Relaxed structures: GaAlPSb

One point defect at a time was put into GaAlPSb: P vacancy; Sb-on-P antisite; P-on-Ga antisite. The perfect cell has 36 atoms. Its lattice was held, and the atoms relaxed.

A neutral P vacancy in GaAlPSb (P3m1), 36-atom cell, relaxed in PBEsol (VASP):
{"group": "R3m", "cell": {"a": 12.262, "c": 20.333}, "sites": [["Al", "3a", 0, 0, 0.2105], ["Al", "3a", 0, 0, 0.4486], ["Al", "3a", 0, 0, 0.7864], ["Al", "18c", 0.0009, 0.3302, 0.1178], ["Ga", "9b", 0.2207, 0.1104, 0.9399], ["Ga", "9b", 0.2221, 0.111, 0.6001], ["Ga", "9b", 0.2222, 0.1111, 0.2581], ["P", "3a", 0, 0, 0.5653], ["P", "3a", 0, 0, 0.9023], ["P", "18c", 0.0052, 0.334, 0.568], ["Sb", "9b", 0.1851, 0.0925, 0.0739], ["Sb", "9b", 0.2214, 0.1107, 0.7307], ["Sb", "9b", 0.2218, 0.4436, 0.0589]]}

A neutral Sb-on-P antisite in GaAlPSb (P3m1), 36-atom cell, relaxed in PBEsol (VASP):
{"group": "R3m", "cell": {"a": 12.262, "c": 20.333}, "sites": [["Al", "3a", 0, 0, 0.1081], ["Al", "3a", 0, 0, 0.4523], ["Al", "3a", 0, 0, 0.7863], ["Al", "18c", 0.0017, 0.3334, 0.7874], ["Ga", "9b", 0.2139, 0.4277, 0.9409], ["Ga", "9b", 0.2215, 0.443, 0.6021], ["Ga", "9b", 0.2218, 0.1109, 0.6045], ["P", "3a", 0, 0, 0.5694], ["P", "3a", 0, 0, 0.9031], ["P", "18c", 0.0027, 0.3339, 0.5702], ["Sb", "3a", 0, 0, 0.2364], ["Sb", "9b", 0.2201, 0.4401, 0.731], ["Sb", "9b", 0.2208, 0.4416, 0.0699], ["Sb", "9b", 0.2219, 0.4439, 0.4011]]}

A neutral P-on-Ga antisite in GaAlPSb (P3m1), 36-atom cell, relaxed in PBEsol (VASP):
{"group": "R3m", "cell": {"a": 12.262, "c": 20.333}, "sites": [["Al", "9b", 0.1091, 0.5545, 0.6781], ["Al", "9b", 0.1096, 0.5548, 0.0054], ["Al", "9b", 0.1101, 0.2201, 0.677], ["Ga", "3a", 0, 0, 0.4916], ["Ga", "3a", 0, 0, 0.829], ["Ga", "18c", 0.0012, 0.3372, 0.1594], ["P", "3a", 0, 0, 0.1548], ["P", "9b", 0.1029, 0.5514, 0.7946], ["P", "9b", 0.1106, 0.2213, 0.4561], ["P", "9b", 0.1107, 0.2214, 0.7936], ["Sb", "3a", 0, 0, 0.2833], ["Sb", "3a", 0, 0, 0.6219], ["Sb", "3a", 0, 0, 0.9605], ["Sb", "18c", 0.0031, 0.3342, 0.6229]]}
